Relaxed structures: Ta2PdSe6

The amount of Cl in a sheet of Ta2PdSe6 was varied, by putting it in place of one Se atom (site 3 of 3) in cells of 27, 18 and 9 atoms. In each cell the atoms and the in-plane lattice relaxed.

A sheet of Ta2PdSe6, relaxed in PBEsol (VASP):
9
Lattice="9.5224 -0.0135 0 -0.5837 3.2962 0 0 0 16.8706" pbc="T T F"
Se 1.456 0.258 6.481
Se 6.958 2.932 7.04
Se 4.491 0.795 7.088
Ta 2.427 2.13 7.99
Pd 0 0 8.435
Ta 6.512 1.153 8.881
Se 1.981 0.351 9.831
Se 4.448 2.487 9.783
Se 7.483 3.025 10.389

Cl substituting for Se (site 3 of 3) in a sheet of Ta2PdSe6, 5.56% Cl, relaxed in PBEsol (VASP):
27
Lattice="1.7488 -9.8751 0 8.3369 6.5688 0 0 0 16.8706" pbc="T T F"
Se 2.637 -6.329 6.463
Se 2.052 -3.025 6.463
Se 1.467 0.26 6.507
Se 8.122 -3.654 7.035
Se 7.52 -0.358 7.035
Se 6.94 2.919 7.035
Se 5.64 -5.808 7.082
Se 5.051 -2.484 7.082
Cl 4.428 0.784 7.145
Ta 4.153 -7.721 8.019
Ta 3.584 -4.458 7.974
Ta 2.998 -1.197 8.019
Pd 1.175 -6.592 8.408
Pd 0.588 -3.28 8.408
Pd 0.005 0.001 8.447
Ta 7.093 -2.139 8.87
Ta 6.48 1.148 8.89
Ta 5.928 4.444 8.87
Se 3.126 -6.229 9.825
Se 5.617 -4.098 9.765
Se 2.546 -2.952 9.825
Se 5.022 -0.814 9.811
Se 1.988 0.352 9.837
Se 4.437 2.489 9.811
Se 8.631 -3.564 10.393
Se 8.063 -0.255 10.367
Se 7.485 3.008 10.367

Cl substituting for Se (site 3 of 3) in a sheet of Ta2PdSe6, 8.33% Cl, relaxed in PBEsol (VASP):
18
Lattice="9.4949 -0.0224 0 -1.1703 6.5852 0 0 0 16.8706" pbc="T T F"
Se 1.479 0.256 6.479
Se 0.884 3.546 6.465
Se 6.924 2.915 7.035
Se 6.35 6.224 7.042
Cl 4.434 0.78 7.135
Se 3.877 4.081 7.078
Ta 2.406 2.143 8.002
Ta 1.827 5.387 8.005
Pd 0.015 0.016 8.426
Pd -0.584 3.284 8.408
Ta 6.477 1.145 8.891
Ta 5.919 4.445 8.871
Se 1.996 0.35 9.823
Se 4.436 2.489 9.799
Se 1.363 3.633 9.822
Se 3.854 5.765 9.804
Se 7.467 3.011 10.375
Se 6.886 6.324 10.376

Cl substituting for Se (site 3 of 3) in a sheet of Ta2PdSe6, 16.7% Cl, relaxed in PBEsol (VASP):
9
Lattice="9.4998 0.0124 0 -0.5735 3.2383 0 0 0 16.8706" pbc="T T F"
Se 1.48 0.262 6.46
Se 6.954 2.901 7.029
Cl 4.443 0.787 7.075
Ta 2.418 2.098 8.026
Pd 0.016 0.003 8.406
Ta 6.495 1.15 8.885
Se 1.954 0.346 9.828
Se 4.438 2.456 9.829
Se 7.509 3 10.378
